Crystal record: Au2CuIn3 (P-3m1)

This crystal was modelled from Au2CuSn3 (P-3m1; itself made from AuSn by substitution) by replacing Sn by In.

The geometry is from PBE (GPAW, 550 eV cutoff) under symmetry constraints. Values from the machine-learned potential SevenNet-l3i5 follow a separate relaxation.

Computing times, on virtual CPUs of a shared server
Method | k-points | One run
PBE (GPAW) | 8×8×2 | 2.3 min on 6 CPUs
SevenNet-l3i5 | n/a | under 1 s on 1 CPU
One run is the wall time to compute the 12-atom cell from scratch, at fixed geometry with those k-points, plus any analysis of its bands, orbitals and charges, which differs between methods.

The density of states is a broadened average over interpolated bands, and can be 20% or more from the value at the Fermi level itself.

Formation energy (eV/atom): PBE gives −0.170, SevenNet-l3i5 gives −0.171
Volume per atom (Å³): PBE gives 21.85, SevenNet-l3i5 gives 22.02
Bulk modulus (GPa): SevenNet-l3i5 gives 67
Density of states within 0.4 eV of E_F (states/eV per atom): PBE gives 0.42

It has no band gap in PBE.

At 0 K, SevenNet-l3i5 finds no imaginary vibration in a supercell of 48 atoms.

{"space_group": "P-3m1 (No. 164)", "abc_angstrom": [4.288, 4.288, 16.462], "angles": [90, 90, 120], "sites": [["Cu", "2c", 0, 0, 0.1619], ["In", "2d", 0.6667, 0.3333, 0.2357], ["In", "2d", 0.3333, 0.6667, 0.0883], ["In", "2d", 0.3333, 0.6667, 0.412], ["Au", "1a", 0, 0, 0], ["Au", "1b", 0, 0, 0.5], ["Au", "2c", 0, 0, 0.3231]]}